Relaxed structures: In3AlN3P

In In3AlN3P, every P atom was replaced by As or Sb. Each began in the structure of In3AlN3P, and the atoms and the lattice relaxed within its symmetry.

In3AlN3P (Cm), relaxed in MS-B86bl (VASP):
{"group": "Cm", "cell": {"a": 7.338, "b": 7.202, "c": 6.1, "beta": 124.89}, "sites": [["Al", "2a", 0.2953, 0.5, 0.5301], ["In", "2a", 0.2289, 0, 0.5111], ["In", "4b", 0.2326, 0.275, 0.9766], ["N", "2a", 0.3663, 0.5, 0.2753], ["N", "4b", 0.3691, 0.2727, 0.7321], ["P", "2a", 0.406, 0, 0.2661]]}

In3AlN3P (Cm), relaxed in HSE06 (our DFT code):
{"group": "Cm", "cell": {"a": 7.273, "b": 7.145, "c": 6.044, "beta": 124.93}, "sites": [["Al", "2a", 0.2957, 0.5, 0.5301], ["In", "2a", 0.2287, 0, 0.5112], ["In", "4b", 0.2325, 0.2752, 0.9766], ["N", "2a", 0.3665, 0.5, 0.2739], ["N", "4b", 0.3693, 0.2717, 0.7329], ["P", "2a", 0.4054, 0, 0.2657]]}

In3AlN3P (Cm), relaxed in LDA (CP2K):
{"group": "Cm", "cell": {"a": 7.227, "b": 7.093, "c": 6.017, "beta": 124.9}, "sites": [["Al", "2a", 0.296, 0.5, 0.5304], ["In", "2a", 0.229, 0, 0.5108], ["In", "4b", 0.2326, 0.2751, 0.9768], ["N", "2a", 0.366, 0.5, 0.2748], ["N", "4b", 0.3687, 0.272, 0.732], ["P", "2a", 0.4064, 0, 0.2663]]}

In3AlN3As (Cm), relaxed in r2SCAN (our DFT code):
{"group": "Cm", "cell": {"a": 7.384, "b": 7.232, "c": 6.079, "beta": 124.99}, "sites": [["Al", "2a", 0.3026, 0.5, 0.5351], ["As", "2a", 0.407, 0, 0.2659], ["In", "2a", 0.2258, 0, 0.5139], ["In", "4b", 0.2292, 0.2799, 0.972], ["N", "2a", 0.3672, 0.5, 0.2762], ["N", "4b", 0.3695, 0.2727, 0.7325]]}

In3AlN3As (Cm), relaxed in LDA (CP2K):
{"group": "Cm", "cell": {"a": 7.327, "b": 7.169, "c": 6.031, "beta": 125.01}, "sites": [["Al", "2a", 0.3039, 0.5, 0.5361], ["As", "2a", 0.4084, 0, 0.2668], ["In", "2a", 0.2257, 0, 0.5132], ["In", "4b", 0.2287, 0.2799, 0.9718], ["N", "2a", 0.3668, 0.5, 0.2759], ["N", "4b", 0.3689, 0.2721, 0.7322]]}

In3AlN3Sb (Cm), relaxed in PBEsol (our DFT code):
{"group": "Cm", "cell": {"a": 7.645, "b": 7.437, "c": 6.079, "beta": 125.86}, "sites": [["Al", "2a", 0.3214, 0.5, 0.5504], ["In", "2a", 0.2186, 0, 0.5209], ["In", "4b", 0.221, 0.2913, 0.959], ["N", "2a", 0.3691, 0.5, 0.2788], ["N", "4b", 0.3702, 0.272, 0.7327], ["Sb", "2a", 0.4086, 0, 0.2665]]}

In3AlN3Sb (Cm), relaxed in MS-B86bl (VASP):
{"group": "Cm", "cell": {"a": 7.711, "b": 7.49, "c": 6.139, "beta": 125.75}, "sites": [["Al", "2a", 0.3201, 0.5, 0.5497], ["In", "2a", 0.2181, 0, 0.5199], ["In", "4b", 0.2225, 0.2904, 0.9596], ["N", "2a", 0.3683, 0.5, 0.2801], ["N", "4b", 0.3706, 0.2733, 0.7323], ["Sb", "2a", 0.4073, 0, 0.2665]]}

In3AlN3Sb (Cm), relaxed in HSE06 (our DFT code):
{"group": "Cm", "cell": {"a": 7.623, "b": 7.437, "c": 6.088, "beta": 125.62}, "sites": [["Al", "2a", 0.3195, 0.5, 0.5486], ["In", "2a", 0.2183, 0, 0.5199], ["In", "4b", 0.2219, 0.29, 0.9605], ["N", "2a", 0.3687, 0.5, 0.2779], ["N", "4b", 0.3708, 0.2726, 0.7333], ["Sb", "2a", 0.4081, 0, 0.2661]]}

In3AlN3Sb (Cm), relaxed in LDA (CP2K):
{"group": "Cm", "cell": {"a": 7.57, "b": 7.361, "c": 6.07, "beta": 125.54}, "sites": [["Al", "2a", 0.3198, 0.5, 0.5486], ["In", "2a", 0.2188, 0, 0.52], ["In", "4b", 0.2219, 0.2905, 0.9603], ["N", "2a", 0.3685, 0.5, 0.2795], ["N", "4b", 0.3701, 0.2725, 0.7324], ["Sb", "2a", 0.4089, 0, 0.2665]]}

In3AlN3As (Cm), held on the lattice of In3AlN3P, relaxed in r2SCAN (our DFT code):
{"group": "Cm", "cell": {"a": 7.288, "b": 7.157, "c": 6.061, "beta": 124.9}, "sites": [["Al", "2a", 0.3024, 0.5, 0.5349], ["As", "2a", 0.4065, 0, 0.2656], ["In", "2a", 0.2262, 0, 0.5147], ["In", "4b", 0.2298, 0.2803, 0.9722], ["N", "2a", 0.3665, 0.5, 0.2759], ["N", "4b", 0.3693, 0.2724, 0.7323]]}

In3AlN3As (Cm), held on the lattice of In3AlN3P, relaxed in PBEsol (our DFT code):
{"group": "Cm", "cell": {"a": 7.275, "b": 7.144, "c": 6.046, "beta": 124.98}, "sites": [["Al", "2a", 0.3041, 0.5, 0.5364], ["As", "2a", 0.407, 0, 0.2659], ["In", "2a", 0.2259, 0, 0.5144], ["In", "4b", 0.2293, 0.2806, 0.9718], ["N", "2a", 0.3664, 0.5, 0.275], ["N", "4b", 0.369, 0.2712, 0.7324]]}

In3AlN3As (Cm), held on the lattice of In3AlN3P, relaxed in HSE06 (our DFT code):
{"group": "Cm", "cell": {"a": 7.273, "b": 7.145, "c": 6.044, "beta": 124.93}, "sites": [["Al", "2a", 0.3032, 0.5, 0.5355], ["As", "2a", 0.4066, 0, 0.2658], ["In", "2a", 0.2257, 0, 0.5143], ["In", "4b", 0.2296, 0.2801, 0.9721], ["N", "2a", 0.3664, 0.5, 0.2747], ["N", "4b", 0.3694, 0.2716, 0.7328]]}

In3AlN3As (Cm), held on the lattice of In3AlN3P, relaxed in LDA (CP2K):
{"group": "Cm", "cell": {"a": 7.227, "b": 7.094, "c": 6.017, "beta": 124.9}, "sites": [["Al", "2a", 0.3039, 0.5, 0.5361], ["As", "2a", 0.4081, 0, 0.2664], ["In", "2a", 0.2261, 0, 0.5138], ["In", "4b", 0.2293, 0.2802, 0.9721], ["N", "2a", 0.3659, 0.5, 0.2757], ["N", "4b", 0.3687, 0.2719, 0.7319]]}
